Hexagonal VMo2N3 from first principles

VMo2N3 was derived from TiMo2N3 (P-6m2; itself made from MoN by substitution) by replacing Ti by V.

Method
VASP relaxed the cell in PBEsol, with PBE PAW potentials (N, V_sv, Mo_sv), a 520 eV cutoff, Gaussian smearing of 0.1 eV. A copy was also relaxed with the machine-learned potential MACE-MPA-0.

Computing times, on virtual CPUs of a shared server
Method | k-points | One run
PBEsol (VASP) | 14×14×2 | 6.1 min on 1 CPU
MACE-MPA-0 | n/a | under 1 s on 1 CPU
One run is the wall time to compute the 12-atom cell from scratch, at fixed geometry with those k-points, plus any analysis of its bands, orbitals and charges, which differs between methods.

The density of states is a broadened average over interpolated bands, and can be 20% or more from the value at the Fermi level itself.

Properties
Property | PBEsol | MACE-MPA-0
Formation energy (eV/atom) | −0.851 | −0.587
Volume per atom (Å³) | 9.36 | 9.65
Bulk modulus (GPa) | n/a | 370
Density of states within 0.4 eV of E_F (states/eV per atom) | 0.49 | n/a

It has no band gap in PBEsol, and the states at the Fermi level are mainly Mo d and V d.

Stability
At 0 K, MACE-MPA-0 finds no imaginary vibration in a supercell of 48 atoms.

Structure
The crystal is hexagonal (P-6m2). Its primitive cell in extended XYZ format, in Å:
12
Lattice="2.7986 0 0 -1.3993 2.4237 0 0 0 16.556" pbc="T T T"
N 1.399 0.808 0
N 0 1.616 2.572
N 1.399 0.808 5.429
N 0 1.616 8.278
N 1.399 0.808 11.127
N 0 1.616 13.984
V 0 0 15.253
V 0 0 1.303
Mo 0 0 4.018
Mo 0 0 6.857
Mo 0 0 9.699
Mo 0 0 12.538